Relaxed structures: TaNi4Ga

Films of TaNi4Ga with (100) faces were cut to different thicknesses. Each has the bulk's composition, and bare surfaces. Indices refer to the conventional cell of the ordered crystal (C2/m). The in-plane lattice was held at the bulk's, and all atoms relaxed.

TaNi4Ga (C2/m), relaxed in r2SCAN+rVV10:
{"group": "C2/m", "cell": {"a": 4.357, "b": 7.792, "c": 4.357, "beta": 103.8}, "sites": [["Ga", "2d", 0, 0.5, 0.5], ["Ni", "4g", 0, 0.3337, 0], ["Ni", "4h", 0, 0.1684, 0.5], ["Ta", "2a", 0, 0, 0]]}

The (100) surface of TaNi4Ga (C2/m), 4.2 Å film, relaxed in r2SCAN:
12
Lattice="4.3708 0 0 0 7.8171 0 0 0 15.1174" pbc="T T F"
Ga 2.791 0 6.329
Ni 0.582 1.238 6.55
Ni 0.582 6.579 6.55
Ni 2.729 2.623 6.632
Ta 0.544 3.909 6.558
Ni 2.729 5.194 6.632
Ni 3.254 1.285 8.486
Ni 3.254 6.532 8.486
Ta 1.068 0 8.56
Ni 1.03 2.67 8.568
Ni 1.03 5.147 8.568
Ga 3.192 3.909 8.788

The (100) surface of TaNi4Ga (C2/m), 4.2 Å film, relaxed in PBEsol:
12
Lattice="4.368 0 0 0 7.7737 0 0 0 15.1174" pbc="T T F"
Ga 2.772 0 6.322
Ni 0.564 1.236 6.552
Ni 2.71 2.608 6.633
Ta 0.527 3.887 6.554
Ni 2.71 5.165 6.633
Ni 0.564 6.538 6.552
Ni 3.27 1.279 8.485
Ni 3.27 6.495 8.485
Ta 1.085 0 8.563
Ni 1.047 2.651 8.565
Ni 1.047 5.123 8.565
Ga 3.208 3.887 8.796

The (100) surface of TaNi4Ga (C2/m), 4.2 Å film, relaxed in r2SCAN+rVV10:
12
Lattice="4.3565 0 0 0 7.792 0 0 0 15.1174" pbc="T T F"
Ga 2.775 0 6.327
Ta 0.536 3.896 6.55
Ni 0.574 1.235 6.553
Ni 2.715 2.612 6.634
Ni 2.715 5.18 6.634
Ni 0.574 6.557 6.553
Ni 3.249 1.284 8.484
Ni 3.249 6.508 8.484
Ta 1.071 0 8.568
Ni 1.033 2.661 8.565
Ni 1.033 5.131 8.565
Ga 3.189 3.896 8.79

The (100) surface of TaNi4Ga (C2/m), 6.4 Å film, relaxed in r2SCAN:
18
Lattice="4.3708 0 0 0 7.8171 0 0 0 17.2349" pbc="T T F"
Ga 2.828 0 6.379
Ni 0.601 1.289 6.538
Ta 0.669 3.909 6.483
Ni 0.601 6.528 6.538
Ni 2.796 2.577 6.63
Ni 2.796 5.24 6.63
Ta 1.075 0 8.617
Ni 3.26 1.275 8.617
Ni 1.075 2.655 8.617
Ga 3.26 3.909 8.617
Ni 1.075 5.162 8.617
Ni 3.26 6.542 8.617
Ni 3.724 2.577 10.604
Ni 3.724 5.24 10.604
Ni 1.549 1.289 10.696
Ni 1.549 6.528 10.696
Ta 1.481 3.909 10.751
Ga 3.692 0 10.856

The (100) surface of TaNi4Ga (C2/m), 6.4 Å film, relaxed in PBEsol:
18
Lattice="4.368 0 0 0 7.7737 0 0 0 17.2349" pbc="T T F"
Ga 2.79 0 6.372
Ni 0.564 1.286 6.547
Ta 0.631 3.887 6.481
Ni 0.564 6.487 6.547
Ni 2.755 2.561 6.635
Ni 2.755 5.212 6.635
Ta 1.074 0 8.617
Ni 3.258 1.266 8.617
Ni 1.074 2.639 8.617
Ga 3.258 3.887 8.617
Ni 1.074 5.135 8.617
Ni 3.258 6.507 8.617
Ni 3.762 2.561 10.599
Ni 3.762 5.212 10.599
Ni 1.585 1.286 10.688
Ni 1.585 6.487 10.688
Ta 1.518 3.887 10.754
Ga 3.726 0 10.863

The (100) surface of TaNi4Ga (C2/m), 6.4 Å film, relaxed in r2SCAN+rVV10:
18
Lattice="4.3565 0 0 0 7.792 0 0 0 17.2349" pbc="T T F"
Ga 2.81 0 6.379
Ni 0.59 1.286 6.543
Ta 0.657 3.896 6.482
Ni 0.59 6.506 6.543
Ni 2.778 2.566 6.637
Ni 2.778 5.226 6.637
Ta 1.071 0 8.617
Ni 3.25 1.271 8.617
Ni 1.071 2.646 8.617
Ga 3.25 3.896 8.617
Ni 1.071 5.146 8.617
Ni 3.25 6.521 8.617
Ni 3.721 2.566 10.598
Ni 3.721 5.226 10.598
Ni 1.553 1.286 10.692
Ni 1.553 6.506 10.692
Ta 1.486 3.896 10.753
Ga 3.689 0 10.856

The (100) surface of TaNi4Ga (C2/m), 8.5 Å film, relaxed in r2SCAN+rVV10:
24
Lattice="4.3565 0 0 0 7.792 0 0 0 19.3523" pbc="T T F"
Ga 2.806 0 6.345
Ni 0.559 1.295 6.533
Ta 0.61 3.896 6.482
Ni 0.559 6.497 6.533
Ni 2.735 2.567 6.67
Ni 2.735 5.225 6.67
Ta 1.129 0 8.575
Ni 3.271 1.288 8.641
Ni 1.074 2.629 8.606
Ni 1.074 5.163 8.606
Ni 3.271 6.504 8.641
Ga 3.28 3.896 8.655
Ga 3.755 0 10.697
Ni 1.604 1.267 10.746
Ni 3.764 2.608 10.711
Ni 3.764 5.184 10.711
Ni 1.604 6.525 10.746
Ta 1.55 3.896 10.777
Ni 4.3 1.329 12.682
Ni 4.3 6.463 12.682
Ni 2.119 2.601 12.819
Ni 2.119 5.191 12.819
Ta 2.069 0 12.87
Ga 4.229 3.896 13.007
